Relaxed structures: Ti4CrN5

The amount of O in Ti4CrN5 was varied, by putting it in place of one N atom (site 3 of 3) in cells of 30 and 10 atoms. In each cell the atoms and the lattice relaxed.

Ti4CrN5 (R-3m), spin-polarized, relaxed in HSE06:
{"group": "R-3m", "cell": {"a": 2.972, "c": 36.214}, "sites": [["Cr", "3a", 0, 0, 0], ["N", "3b", 0, 0, 0.5], ["N", "6c", 0, 0, 0.0994], ["N", "6c", 0, 0, 0.3011], ["Ti", "6c", 0, 0, 0.2008], ["Ti", "6c", 0, 0, 0.4002]]}

O substituting for N (site 3 of 3) in Ti4CrN5 (R-3m), 6.67% O, spin-polarized, relaxed in r2SCAN:
{"group": "C2/m", "cell": {"a": 5.18, "b": 8.974, "c": 12.251, "beta": 98.11}, "sites": [["Cr", "2b", 0, 0.5, 0], ["Cr", "4g", 0, 0.1664, 0], ["N", "4h", 0, 0.3333, 0.5], ["N", "4i", 0.1013, 0.5, 0.2978], ["N", "4i", 0.1979, 0, 0.0958], ["N", "8j", 0.0982, 0.1656, 0.2977], ["N", "8j", 0.1989, 0.3337, 0.0957], ["O", "2c", 0, 0, 0.5], ["Ti", "4i", 0.0998, 0, 0.7983], ["Ti", "4i", 0.1851, 0.5, 0.605], ["Ti", "8j", 0.1013, 0.3334, 0.8038], ["Ti", "8j", 0.21, 0.175, 0.6051]]}

O substituting for N (site 3 of 3) in Ti4CrN5 (R-3m), 6.67% O, spin-polarized, relaxed in PBEsol:
{"group": "C2/m", "cell": {"a": 5.149, "b": 8.922, "c": 12.062, "beta": 98.21}, "sites": [["Cr", "2b", 0, 0.5, 0], ["Cr", "4g", 0, 0.1666, 0], ["N", "4h", 0, 0.3333, 0.5], ["N", "4i", 0.1004, 0.5, 0.2961], ["N", "4i", 0.1966, 0, 0.0935], ["N", "8j", 0.0977, 0.1658, 0.296], ["N", "8j", 0.1983, 0.334, 0.0931], ["O", "2c", 0, 0, 0.5], ["Ti", "4i", 0.1015, 0, 0.8019], ["Ti", "4i", 0.184, 0.5, 0.6047], ["Ti", "8j", 0.1028, 0.3333, 0.8085], ["Ti", "8j", 0.2105, 0.1754, 0.6048]]}

O substituting for N (site 3 of 3) in Ti4CrN5 (R-3m), 6.67% O, spin-polarized, relaxed in HSE06:
{"group": "C2/m", "cell": {"a": 5.155, "b": 8.929, "c": 12.219, "beta": 98.1}, "sites": [["Cr", "2b", 0, 0.5, 0], ["Cr", "4g", 0, 0.1664, 0], ["N", "4h", 0, 0.3333, 0.5], ["N", "4i", 0.1025, 0.5, 0.2983], ["N", "4i", 0.1979, 0, 0.0966], ["N", "8j", 0.0981, 0.1653, 0.2983], ["N", "8j", 0.1994, 0.3339, 0.0963], ["O", "2c", 0, 0, 0.5], ["Ti", "4i", 0.0998, 0, 0.796], ["Ti", "4i", 0.1825, 0.5, 0.6055], ["Ti", "8j", 0.1001, 0.3337, 0.8027], ["Ti", "8j", 0.2116, 0.1758, 0.6054]]}

O substituting for N (site 3 of 3) in Ti4CrN5 (R-3m), 20% O, spin-polarized, relaxed in r2SCAN:
10
Lattice="1.4974 2.5935 0 -1.4974 2.5935 0 0 -1.729 12.1766" pbc="T T T"
Cr 0 0 0
N 0 3.458 1.163
Ti 0 1.729 2.429
N 0 0 3.612
Ti 0 3.458 4.724
O 0 1.729 6.088
Ti 0 0 7.453
N 0 3.458 8.564
Ti 0 1.729 9.747
N 0 0 11.014

O substituting for N (site 3 of 3) in Ti4CrN5 (R-3m), 20% O, spin-polarized, relaxed in PBEsol:
10
Lattice="1.4859 2.5736 0 -1.4859 2.5736 0 0 -1.7157 12.0238" pbc="T T T"
Cr 0 0 0
N 0 3.431 1.122
Ti 0 1.716 2.353
N 0 0 3.55
Ti 0 3.431 4.673
O 0 1.716 6.012
Ti 0 0 7.351
N 0 3.431 8.474
Ti 0 1.716 9.671
N 0 0 10.902

O substituting for N (site 3 of 3) in Ti4CrN5 (R-3m), 20% O, spin-polarized, relaxed in HSE06:
10
Lattice="1.4903 2.5812 0 -1.4903 2.5812 0 0 -1.7208 12.1426" pbc="T T T"
Cr 0 0 0
N 0 3.442 1.168
Ti 0 1.721 2.441
N 0 0 3.597
Ti 0 3.442 4.692
O 0 1.721 6.071
Ti 0 0 7.45
N 0 3.442 8.546
Ti 0 1.721 9.701
N 0 0 10.975
